Relaxed structures: LaAg4Sn

One point defect at a time was put into LaAg4Sn: Sn-on-Ag antisite; Sn vacancy; La vacancy. The perfect cell has 24 atoms. Its lattice was held, and the atoms relaxed.

LaAg4Sn (F-43m), relaxed in PBEsol (VASP):
{"group": "F-43m", "cell": {"a": 7.92}, "sites": [["Ag", "16e", 0.1249, 0.1249, 0.3751], ["La", "4a", 0, 0, 0], ["Sn", "4d", 0.25, 0.25, 0.75]]}

A neutral Sn-on-Ag antisite in LaAg4Sn (F-43m), 24-atom cell, relaxed in r2SCAN (VASP):
{"group": "R3m", "cell": {"a": 11.35, "c": 13.901}, "sites": [["Ag", "9b", 0.0831, 0.1663, 0.8001], ["Ag", "9b", 0.1662, 0.0831, 0.4571], ["Ag", "9b", 0.169, 0.3379, 0.958], ["Ag", "18c", 0.0808, 0.4137, 0.7894], ["La", "3a", 0, 0, 0.0145], ["La", "9b", 0.1676, 0.3353, 0.3293], ["Sn", "3a", 0, 0, 0.2621], ["Sn", "3a", 0, 0, 0.631], ["Sn", "9b", 0.1768, 0.3536, 0.5742]]}

A neutral Sn-on-Ag antisite in LaAg4Sn (F-43m), 24-atom cell, relaxed in PBEsol (VASP):
{"group": "R3m", "cell": {"a": 11.201, "c": 13.719}, "sites": [["Ag", "9b", 0.0835, 0.1669, 0.7986], ["Ag", "9b", 0.1669, 0.0834, 0.4581], ["Ag", "9b", 0.1688, 0.3375, 0.9579], ["Ag", "18c", 0.082, 0.4148, 0.7895], ["La", "3a", 0, 0, 0.0105], ["La", "9b", 0.0015, 0.5008, 0.9971], ["Sn", "3a", 0, 0, 0.2585], ["Sn", "3a", 0, 0, 0.6302], ["Sn", "9b", 0.1737, 0.3474, 0.5762]]}

A neutral Sn vacancy in LaAg4Sn (F-43m), 24-atom cell, relaxed in r2SCAN (VASP):
{"group": "P-43m", "cell": {"a": 8.026}, "sites": [["Ag", "4e", 0.1237, 0.1237, 0.1237], ["Ag", "12i", 0.1262, 0.3738, 0.3738], ["La", "4e", 0.2633, 0.2633, 0.7367], ["Sn", "3d", 0, 0, 0.5]]}

A neutral Sn vacancy in LaAg4Sn (F-43m), 24-atom cell, relaxed in PBEsol (VASP):
{"group": "P-43m", "cell": {"a": 7.92}, "sites": [["Ag", "4e", 0.1239, 0.1239, 0.1239], ["Ag", "12i", 0.1251, 0.3734, 0.3734], ["La", "4e", 0.2634, 0.2634, 0.7366], ["Sn", "3d", 0, 0, 0.5]]}

A neutral La vacancy in LaAg4Sn (F-43m), 24-atom cell, relaxed in r2SCAN (VASP):
{"group": "P-43m", "cell": {"a": 8.026}, "sites": [["Ag", "4e", 0.3747, 0.3747, 0.3747], ["Ag", "12i", 0.1222, 0.1222, 0.3693], ["La", "3c", 0, 0.5, 0.5], ["Sn", "4e", 0.2373, 0.2373, 0.7627]]}

A neutral La vacancy in LaAg4Sn (F-43m), 24-atom cell, relaxed in PBEsol (VASP):
{"group": "P-43m", "cell": {"a": 7.92}, "sites": [["Ag", "4e", 0.3749, 0.3749, 0.3749], ["Ag", "12i", 0.1227, 0.1227, 0.3704], ["La", "3c", 0, 0.5, 0.5], ["Sn", "4e", 0.2357, 0.2357, 0.7643]]}
